Relaxed structures: MgCl2

One point defect at a time was put into strained MgCl2: Mg vacancy; Cl vacancy; Cl interstitial. The perfect cell has 72 atoms. Its lattice was held, and the atoms relaxed.

MgCl2 (P-3m1), under +1% of biaxial strain in the (0001) plane, relaxed in rVV10:
{"group": "P-3m1", "cell": {"a": 3.693, "c": 5.746}, "sites": [["Cl", "2d", "1/3", "2/3", 0.7624], ["Mg", "1a", 0, 0, 0]]}

A neutral Mg vacancy in MgCl2 (P-3m1), under +1% of biaxial strain in the (0001) plane, 72-atom cell, spin-polarized, relaxed in rVV10:
{"group": "R-3", "cell": {"a": 12.794, "c": 34.478}, "sites": [["Cl", "18f", 0, 0.8312, 0.0383], ["Cl", "18f", 0, 0.833, 0.8732], ["Cl", "18f", 0.0001, 0.8336, 0.7063], ["Cl", "18f", 0.0001, 0.6651, 0.96], ["Cl", "18f", 0.0001, 0.1665, 0.627], ["Cl", "18f", 0.0002, 0.8338, 0.206], ["Cl", "18f", 0.0002, 0.3329, 0.8732], ["Cl", "18f", 0.0002, 0.1671, 0.4605], ["Mg", "3b", 0, 0, 0.5], ["Mg", "6c", 0, 0, 0.1662], ["Mg", "6c", 0, 0, 0.3333], ["Mg", "9d", 0, 0.5, 0.5], ["Mg", "9e", 0, 0.5, 0], ["Mg", "18f", 0.0001, 0.5, 0.8333], ["Mg", "18f", 0.001, 0.5005, 0.6667]]}

A neutral Cl vacancy in MgCl2 (P-3m1), under +1% of biaxial strain in the (0001) plane, 72-atom cell, spin-polarized, relaxed in rVV10:
{"group": "R3", "cell": {"a": 12.794, "c": 34.478}, "sites": [["Cl", "3a", 0, 0, 0.2939], ["Cl", "3a", 0, 0, 0.4601], ["Cl", "3a", 0, 0, 0.6271], ["Cl", "3a", 0, 0, 0.7935], ["Cl", "3a", 0, 0, 0.9604], ["Cl", "9b", 0, 0.5006, 0.1268], ["Cl", "9b", 0, 0.6668, 0.7063], ["Cl", "9b", 0.0001, 0.1667, 0.7063], ["Cl", "9b", 0.0003, 0.5001, 0.6272], ["Cl", "9b", 0.0004, 0.1667, 0.5392], ["Cl", "9b", 0.0011, 0.6667, 0.8726], ["Cl", "9b", 0.0031, 0.501, 0.7936], ["Cl", "9b", 0.165, 0.4983, 0.8738], ["Cl", "9b", 0.166, 0, 0.0399], ["Cl", "9b", 0.1666, 0.3335, 0.6272], ["Cl", "9b", 0.1666, 0.4999, 0.0397], ["Cl", "9b", 0.1667, 0.3334, 0.2939], ["Cl", "9b", 0.1667, 0.0004, 0.8725], ["Cl", "9b", 0.1677, 0.3365, 0.7936], ["Mg", "9b", 0, 0.8334, 0.6667], ["Mg", "9b", 0.0001, 0.8333, 0.3335], ["Mg", "9b", 0.0002, 0.3335, 0.6669], ["Mg", "9b", 0.0004, 0.3333, 0.4998], ["Mg", "9b", 0.001, 0.8331, 0.833], ["Mg", "9b", 0.162, 0.162, 0.1672], ["Mg", "9b", 0.1664, 0.6676, 0.1663], ["Mg", "9b", 0.1666, 0.1665, 0.0001]]}

A neutral Cl interstitial in MgCl2 (P-3m1), under +1% of biaxial strain in the (0001) plane, 72-atom cell, spin-polarized, relaxed in rVV10:
{"group": "R-3", "cell": {"a": 12.794, "c": 34.478}, "sites": [["Cl", "3a", 0, 0, 0], ["Cl", "18f", 0.0001, 0.3332, 0.2877], ["Cl", "18f", 0.0002, 0.838, 0.1215], ["Cl", "18f", 0.0003, 0.8096, 0.9535], ["Cl", "18f", 0.0004, 0.6619, 0.874], ["Cl", "18f", 0.0007, 0.8348, 0.4581], ["Cl", "18f", 0.0008, 0.1666, 0.208], ["Cl", "18f", 0.0017, 0.8368, 0.2878], ["Cl", "18f", 0.0019, 0.1658, 0.3785], ["Mg", "6c", 0, 0, 0.0778], ["Mg", "6c", 0, 0, 0.248], ["Mg", "6c", 0, 0, 0.4176], ["Mg", "18f", 0.0002, 0.4997, 0.9155], ["Mg", "18f", 0.0054, 0.5029, 0.247], ["Mg", "18f", 0.0056, 0.503, 0.4198]]}
